Monoclinic InGaSb2N4 from first principles

InGaSb2N4 was derived from InGaAl2N4 (Pm; itself made from GaN by substitution) by replacing Al by Sb.

How was it computed?
VASP relaxed the cell in r2SCAN, with PBE PAW potentials (N, Ga_d, In_d, Sb), a 520 eV cutoff, Gaussian smearing of 0.1 eV. A copy was also relaxed with PBEsol (VASP), the machine-learned potential MACE-MPA-0 and SCAN (VASP).

Computing times, on virtual CPUs of a shared Intel Xeon server
Method | k-points | One run
r2SCAN (VASP) | 7×12×7 | 3.9 min on 4 CPUs
PBEsol (VASP) | 7×12×7 | 4.3 min on 2 CPUs
SCAN (VASP) | 7×12×7 | 3.7 min on 8 CPUs
MACE-MPA-0 | n/a | under 1 s on 1 CPU
One run is the wall time to compute the 8-atom cell from scratch, at fixed geometry with those k-points, plus any analysis of its bands, orbitals and charges, which differs between methods.

An atom moved by 1.4 Å as the cell relaxed, so its bonds may not be those that it was built with. The cell's proportions changed by 76% as it relaxed. The density of states is a broadened average over interpolated bands, and can be 20% or more from the value at the Fermi level itself.

What does the calculation predict?
Property | Method and value
Formation energy (eV/atom) | r2SCAN gives 0.188, PBEsol gives 0.212, MACE-MPA-0 gives 0.276, SCAN gives 0.233
Volume per atom (Å³) | r2SCAN gives 16.54, PBEsol gives 16.36, MACE-MPA-0 gives 17.61, SCAN gives 16.56
Bulk modulus (GPa) | MACE-MPA-0 gives 46
Density of states at E_F (states/eV per atom) | r2SCAN gives 0.06, PBEsol gives 0.13, SCAN gives 0.06

It has no band gap in r2SCAN.

What is known of its stability?
At 0 K, MACE-MPA-0 finds a vibration that is very soft or unstable. In r2SCAN it is unstable against its elements.

Where are the atoms?
The crystal is monoclinic (Pm). Its primitive cell in POSCAR format:
InGaSb2N4
1.0
5.0523 0 1.2304
0 3.3697 0
1.2944 0 8.0873
N Sb Ga In
4 2 1 1
Direct
0.171 0 0.7468
0.6924 0.5 0.7371
0.184 0.5 0.4035
0.3686 0 0.0943
0.4756 0 0.8318
0.5598 0.5 0.1924
0.1037 0.5 0.6522
0.9449 0 0.342